Crystal record: AlPSe4 (I222)

AlPSe4 was modelled from AlPS4 (P-42c) by relaxing it anew from a structure of space group I222, then replacing S by Se.

The geometry is from PBE+D3(BJ) (VASP, 520 eV cutoff) under symmetry constraints. Single-point runs followed with the hybrid HSE06@PBE (GPAW) and LDA (GPAW).

Computing times, on virtual CPUs of a shared server
Method | k-points | One run
PBE+D3(BJ) (VASP) | 9×9×9 | not given
LDA (GPAW) | 9×9×9 | 7 min on 2 CPUs
HSE06@PBE (GPAW) | 5×5×5 | 6.5 min on 2 CPUs
One run is the wall time to compute the 6-atom cell from scratch, at fixed geometry with those k-points, plus any analysis of its bands, orbitals and charges, which differs between methods.

The HSE06@PBE k-mesh misses a band edge, which was reached by a step of 0.19 eV along the PBE+D3(BJ) bands. The formation energy's elemental references include orthorhombic P. In PBE+D3(BJ), the valence edge lies off the points of symmetry and was only roughly located, which at times puts the hole mass 10% or more off.

The crystal is orthorhombic (I222). Its primitive cell in extended XYZ format, in Å:
6
Lattice="-2.9743 2.9181 4.6136 2.9743 -2.9181 4.6136 2.9743 2.9181 -4.6136" pbc="T T T"
Al 2.974 0 0
P 0 0 0
Se 4.593 1.303 -1.214
Se -1.618 1.616 3.4
Se 1.618 1.616 5.828
Se 1.356 1.303 1.214

Al has 4 Se at 2.41 Å; P has 4 Se at 2.24 Å.

Property | Method and value
Band gap (eV) | PBE+D3(BJ) gives 1.02, HSE06@PBE gives 1.90, LDA gives 0.88
Formation energy (eV/atom) | PBE+D3(BJ) gives −0.323
Volume per atom (Å³) | PBE+D3(BJ) gives 26.70
Harmonic-mean electron mass (m_e) | PBE+D3(BJ) gives 0.622
Harmonic-mean hole mass (m_e) | PBE+D3(BJ) gives 1.16

In PBE+D3(BJ) the gap is indirect; the valence edge is mainly Se p; the conduction edge is mainly Se p and P s.